Relaxed structures: GeSb2Te4

In GeSb2Te4, one Sb atom in 8 (site 1 of 2) was replaced by Be or Rh. All runs used one cell of 28 atoms, in which the atoms and the lattice relaxed.

Be substituting for Sb (site 1 of 2) in GeSb2Te4 (R3m), 1 in 8, relaxed in r2SCAN+rVV10 (VASP):
{"group": "R3m", "cell": {"a": 8.366, "c": 43.014}, "sites": [["Be", "3a", 0, 0, 0.7278], ["Ge", "3a", 0, 0, 0.9957], ["Ge", "9b", 0.1671, 0.3343, 0.3298], ["Sb", "3a", 0, 0, 0.5084], ["Sb", "9b", 0.1679, 0.3358, 0.8502], ["Sb", "9b", 0.1698, 0.3397, 0.0902], ["Te", "3a", 0, 0, 0.1353], ["Te", "3a", 0, 0, 0.3809], ["Te", "3a", 0, 0, 0.6298], ["Te", "3a", 0, 0, 0.8902], ["Te", "9b", 0.0117, 0.5059, 0.3822], ["Te", "9b", 0.1667, 0.3334, 0.9631], ["Te", "9b", 0.1694, 0.3387, 0.2216], ["Te", "9b", 0.1718, 0.3436, 0.4668]]}

Be substituting for Sb (site 1 of 2) in GeSb2Te4 (R3m), 1 in 8, relaxed in rev-vdW-DF2 (VASP):
{"group": "R3m", "cell": {"a": 8.4, "c": 42.718}, "sites": [["Be", "3a", 0, 0, 0.7286], ["Ge", "3a", 0, 0, 0.9954], ["Ge", "9b", 0.1673, 0.3346, 0.3295], ["Sb", "3a", 0, 0, 0.509], ["Sb", "9b", 0.1676, 0.3353, 0.8508], ["Sb", "9b", 0.1699, 0.3398, 0.0901], ["Te", "3a", 0, 0, 0.1355], ["Te", "3a", 0, 0, 0.38], ["Te", "3a", 0, 0, 0.6285], ["Te", "3a", 0, 0, 0.8917], ["Te", "9b", 0.0003, 0.5001, 0.6285], ["Te", "9b", 0.0131, 0.5066, 0.3817], ["Te", "9b", 0.1704, 0.3409, 0.223], ["Te", "9b", 0.1735, 0.3471, 0.4668]]}

Rh substituting for Sb (site 1 of 2) in GeSb2Te4 (R3m), 1 in 8, relaxed in r2SCAN+rVV10 (VASP):
{"group": "R3m", "cell": {"a": 8.397, "c": 42.353}, "sites": [["Ge", "3a", 0, 0, 0.0009], ["Ge", "9b", 0.0031, 0.5015, 0.0028], ["Rh", "3a", 0, 0, 0.2437], ["Sb", "3a", 0, 0, 0.4851], ["Sb", "9b", 0.1672, 0.3343, 0.5804], ["Sb", "9b", 0.1692, 0.3385, 0.8212], ["Te", "3a", 0, 0, 0.1121], ["Te", "3a", 0, 0, 0.3703], ["Te", "3a", 0, 0, 0.6211], ["Te", "3a", 0, 0, 0.8666], ["Te", "9b", 0.0045, 0.5023, 0.1132], ["Te", "9b", 0.0304, 0.5152, 0.8713], ["Te", "9b", 0.1692, 0.3384, 0.702], ["Te", "9b", 0.1837, 0.3674, 0.9493]]}

Rh substituting for Sb (site 1 of 2) in GeSb2Te4 (R3m), 1 in 8, relaxed in rev-vdW-DF2 (VASP):
{"group": "R3m", "cell": {"a": 8.435, "c": 41.963}, "sites": [["Ge", "3a", 0, 0, 0.0009], ["Ge", "9b", 0.0038, 0.5019, 0.0037], ["Rh", "3a", 0, 0, 0.2438], ["Sb", "3a", 0, 0, 0.4857], ["Sb", "9b", 0.167, 0.334, 0.5803], ["Sb", "9b", 0.169, 0.3381, 0.8199], ["Te", "3a", 0, 0, 0.11], ["Te", "3a", 0, 0, 0.3724], ["Te", "3a", 0, 0, 0.6219], ["Te", "3a", 0, 0, 0.8661], ["Te", "9b", 0.0061, 0.5031, 0.1116], ["Te", "9b", 0.0309, 0.5154, 0.871], ["Te", "9b", 0.17, 0.34, 0.7036], ["Te", "9b", 0.1849, 0.3698, 0.9499]]}
